Relaxed structures: Sc4Rh2CuZn

Films of Sc4Rh2CuZn with (10-10) faces were cut to different thicknesses. Each has the bulk's composition, and bare surfaces. Indices refer to the conventional cell of the ordered crystal (R-3m). On the cubic axes of the simpler crystal in which Cu and Zn aren't told apart, (10-10) is of the type {211}. The in-plane lattice was held at the bulk's, and all atoms relaxed.

The (10-10) surface of Sc4Rh2CuZn (R-3m), 3.9 Å film, relaxed in r2SCAN:
24
Lattice="4.5917 0 0 0 22.494 0 0 0 15.6299" pbc="T T F"
Sc 2.296 4.539 6.282
Sc 2.296 15.621 6.333
Zn 2.296 18.854 6.431
Sc 2.296 21.667 6.519
Cu 2.296 7.561 6.626
Sc 2.296 10.231 6.641
Rh 2.296 1.969 7.194
Rh 2.296 13.079 7.279
Sc 0 6.659 7.553
Sc 0 17.837 7.582
Rh 0 20.603 7.679
Zn 0 3.749 7.815
Cu 0 14.996 7.815
Rh 0 9.389 7.951
Sc 0 12.155 8.048
Sc 0 0.839 8.077
Rh 2.296 5.529 8.436
Rh 2.296 16.913 8.351
Sc 2.296 19.761 8.989
Cu 2.296 22.431 9.004
Sc 2.296 8.325 9.111
Zn 2.296 11.138 9.199
Sc 2.296 2.959 9.348
Sc 2.296 14.371 9.297

The (10-10) surface of Sc4Rh2CuZn (R-3m), 3.9 Å film, relaxed in PBEsol:
24
Lattice="4.5553 0 0 0 22.311 0 0 0 15.6299" pbc="T T F"
Sc 2.278 4.501 6.283
Sc 2.278 15.498 6.34
Zn 2.278 18.695 6.433
Sc 2.278 21.49 6.53
Cu 2.278 7.516 6.637
Sc 2.278 10.169 6.635
Rh 2.278 1.955 7.194
Rh 2.278 12.975 7.266
Sc 0 6.601 7.558
Sc 0 17.694 7.584
Rh 0 20.446 7.707
Zn 0 3.719 7.815
Cu 0 14.874 7.815
Rh 0 9.302 7.923
Sc 0 12.054 8.046
Sc 0 0.836 8.072
Rh 2.278 5.482 8.436
Rh 2.278 16.773 8.364
Sc 2.278 19.579 8.995
Cu 2.278 22.232 8.993
Sc 2.278 8.258 9.1
Zn 2.278 11.053 9.197
Sc 2.278 2.936 9.346
Sc 2.278 14.25 9.29

The (10-10) surface of Sc4Rh2CuZn (R-3m), 5.3 Å film, relaxed in r2SCAN:
32
Lattice="4.5917 0 0 0 22.494 0 0 0 16.9449" pbc="T T F"
Sc 2.296 4.597 6.454
Zn 2.296 18.67 6.522
Sc 2.296 21.516 6.53
Sc 2.296 10.165 6.585
Sc 2.296 15.652 6.613
Cu 2.296 7.454 6.732
Rh 2.296 1.767 6.769
Rh 2.296 12.874 6.879
Sc 0 1.014 7.657
Sc 0 6.673 7.708
Sc 0 12.27 7.747
Zn 0 3.811 7.825
Sc 0 17.807 7.808
Cu 0 15.078 7.985
Rh 0 20.707 7.999
Rh 0 9.472 8.082
Rh 2.296 5.524 8.863
Rh 2.296 16.783 8.946
Cu 2.296 22.412 8.959
Zn 2.296 11.185 9.12
Sc 2.296 19.683 9.137
Sc 2.296 2.726 9.198
Sc 2.296 8.323 9.237
Sc 2.296 13.982 9.288
Rh 0 2.122 10.066
Cu 0 7.542 10.213
Rh 0 13.229 10.176
Sc 0 21.838 10.332
Sc 0 4.831 10.36
Sc 0 15.974 10.415
Zn 0 18.82 10.423
Sc 0 10.399 10.49

The (10-10) surface of Sc4Rh2CuZn (R-3m), 5.3 Å film, relaxed in PBEsol:
32
Lattice="4.5553 0 0 0 22.311 0 0 0 16.9449" pbc="T T F"
Sc 2.278 4.565 6.46
Zn 2.278 18.525 6.531
Sc 2.278 21.355 6.543
Sc 2.278 10.098 6.594
Sc 2.278 15.526 6.607
Rh 2.278 1.786 6.793
Cu 2.278 7.41 6.754
Rh 2.278 12.794 6.89
Sc 0 0.996 7.672
Sc 0 6.607 7.712
Sc 0 12.156 7.75
Zn 0 3.766 7.819
Sc 0 17.659 7.815
Cu 0 14.946 7.983
Rh 0 20.545 8.013
Rh 0 9.389 8.081
Rh 2.278 5.485 8.864
Rh 2.278 16.64 8.932
Cu 2.278 22.239 8.962
Zn 2.278 11.108 9.126
Sc 2.278 19.526 9.13
Sc 2.278 2.718 9.195
Sc 2.278 8.267 9.233
Sc 2.278 13.878 9.273
Rh 0 2.08 10.055
Cu 0 7.464 10.191
Rh 0 13.088 10.152
Sc 0 21.659 10.338
Sc 0 4.776 10.35
Sc 0 15.83 10.402
Zn 0 18.66 10.414
Sc 0 10.309 10.485

The (10-10) surface of Sc4Rh2CuZn (R-3m), 6.6 Å film, relaxed in r2SCAN:
40
Lattice="4.5917 0 0 0 22.494 0 0 0 18.2599" pbc="T T F"
Zn 2.296 18.735 6.449
Sc 2.296 4.685 6.521
Sc 2.296 10.26 6.477
Sc 2.296 21.621 6.516
Cu 2.296 7.497 6.646
Sc 2.296 15.78 6.644
Rh 2.296 1.869 6.884
Rh 2.296 12.993 6.858
Zn 0 3.81 7.742
Sc 0 6.668 7.694
Sc 0 0.959 7.838
Rh 0 9.464 7.846
Sc 0 12.251 7.769
Sc 0 17.827 7.811
Rh 0 20.677 7.79
Cu 0 15.145 7.992
Cu 2.296 0 9.13
Rh 2.296 5.62 9.092
Sc 2.296 8.468 9.06
Zn 2.296 11.247 9.13
Sc 2.296 19.736 9.051
Sc 2.296 2.758 9.209
Sc 2.296 14.026 9.2
Rh 2.296 16.874 9.168
Cu 0 7.349 10.268
Sc 0 4.667 10.449
Rh 0 13.03 10.414
Sc 0 21.535 10.422
Rh 0 1.817 10.469
Sc 0 10.243 10.491
Zn 0 18.684 10.518
Sc 0 15.826 10.566
Rh 2.296 9.501 11.401
Rh 2.296 20.625 11.376
Sc 2.296 6.714 11.616
Cu 2.296 14.997 11.614
Sc 2.296 0.874 11.743
Sc 2.296 17.809 11.739
Zn 2.296 3.759 11.811
Sc 2.296 12.234 11.783

The (10-10) surface of Sc4Rh2CuZn (R-3m), 6.6 Å film, relaxed in PBEsol:
40
Lattice="4.5553 0 0 0 22.311 0 0 0 18.2599" pbc="T T F"
Sc 2.278 4.649 6.546
Sc 2.278 10.18 6.49
Zn 2.278 18.584 6.458
Sc 2.278 21.458 6.526
Cu 2.278 7.436 6.656
Sc 2.278 15.642 6.653
Rh 2.278 1.872 6.913
Rh 2.278 12.899 6.881
Zn 0 3.754 7.75
Sc 0 6.609 7.707
Sc 0 12.145 7.778
Sc 0 17.673 7.826
Rh 0 20.509 7.798
Sc 0 0.945 7.852
Rh 0 9.386 7.856
Cu 0 15 7.999
Sc 2.278 19.571 9.034
Cu 2.278 0 9.13
Rh 2.278 5.581 9.101
Sc 2.278 8.398 9.055
Zn 2.278 11.155 9.13
Sc 2.278 2.74 9.226
Sc 2.278 13.913 9.205
Rh 2.278 16.73 9.159
Cu 0 7.311 10.261
Sc 0 4.638 10.434
Rh 0 12.925 10.404
Sc 0 21.366 10.408
Rh 0 1.802 10.462
Sc 0 10.166 10.481
Zn 0 18.557 10.51
Sc 0 15.702 10.553
Rh 2.278 20.439 11.347
Rh 2.278 9.412 11.379
Sc 2.278 6.669 11.607
Cu 2.278 14.875 11.603
Sc 2.278 0.853 11.734
Sc 2.278 17.662 11.714
Zn 2.278 3.727 11.802
Sc 2.278 12.131 11.77
